Relaxed structures: CdHg3Zn3Te7

In CdHg3Zn3Te7, every Te atom was replaced by S or Se. Each began in the structure of CdHg3Zn3Te7, and the atoms and the lattice relaxed within its symmetry.

CdHg3Zn3Te7 (R3m), relaxed in LDA+U (Quantum ESPRESSO):
{"group": "R3m", "cell": {"a": 4.419, "c": 76.109}, "sites": [["Cd", "3a", 0, 0, 0.2874], ["Hg", "3a", 0, 0, 0.1429], ["Hg", "3a", 0, 0, 0.426], ["Hg", "3a", 0, 0, 0.5706], ["Te", "3a", 0, 0, 0.1066], ["Te", "3a", 0, 0, 0.2512], ["Te", "3a", 0, 0, 0.3896], ["Te", "3a", 0, 0, 0.5341], ["Te", "3a", 0, 0, 0.6785], ["Te", "3a", 0, 0, 0.8234], ["Te", "3a", 0, 0, 0.9675], ["Zn", "3a", 0, 0, 0.0017], ["Zn", "3a", 0, 0, 0.7128], ["Zn", "3a", 0, 0, 0.8576]]}

CdHg3Zn3S7 (R3m), relaxed in PBEsol (VASP):
{"group": "R3m", "cell": {"a": 3.977, "c": 69.281}, "sites": [["Cd", "3a", 0, 0, 0.288], ["Hg", "3a", 0, 0, 0.1427], ["Hg", "3a", 0, 0, 0.4249], ["Hg", "3a", 0, 0, 0.5702], ["S", "3a", 0, 0, 0.1066], ["S", "3a", 0, 0, 0.252], ["S", "3a", 0, 0, 0.3885], ["S", "3a", 0, 0, 0.5339], ["S", "3a", 0, 0, 0.6786], ["S", "3a", 0, 0, 0.8242], ["S", "3a", 0, 0, 0.9687], ["Zn", "3a", 0, 0, 0.002], ["Zn", "3a", 0, 0, 0.712], ["Zn", "3a", 0, 0, 0.8576]]}

CdHg3Zn3Se7 (R3m), relaxed in PBEsol (VASP):
{"group": "R3m", "cell": {"a": 4.174, "c": 72.326}, "sites": [["Cd", "3a", 0, 0, 0.7121], ["Hg", "3a", 0, 0, 0.4296], ["Hg", "3a", 0, 0, 0.5747], ["Hg", "3a", 0, 0, 0.8572], ["Se", "3a", 0, 0, 0.0317], ["Se", "3a", 0, 0, 0.1761], ["Se", "3a", 0, 0, 0.3215], ["Se", "3a", 0, 0, 0.466], ["Se", "3a", 0, 0, 0.6112], ["Se", "3a", 0, 0, 0.7483], ["Se", "3a", 0, 0, 0.8934], ["Zn", "3a", 0, 0, 0.1424], ["Zn", "3a", 0, 0, 0.2877], ["Zn", "3a", 0, 0, 0.9981]]}

CdHg3Zn3Se7 (R3m), relaxed in LDA+U (Quantum ESPRESSO):
{"group": "R3m", "cell": {"a": 4.12, "c": 71.46}, "sites": [["Cd", "3a", 0, 0, 0.7122], ["Hg", "3a", 0, 0, 0.4297], ["Hg", "3a", 0, 0, 0.5748], ["Hg", "3a", 0, 0, 0.8572], ["Se", "3a", 0, 0, 0.0318], ["Se", "3a", 0, 0, 0.1761], ["Se", "3a", 0, 0, 0.3215], ["Se", "3a", 0, 0, 0.466], ["Se", "3a", 0, 0, 0.6111], ["Se", "3a", 0, 0, 0.7483], ["Se", "3a", 0, 0, 0.8934], ["Zn", "3a", 0, 0, 0.1423], ["Zn", "3a", 0, 0, 0.2877], ["Zn", "3a", 0, 0, 0.9981]]}
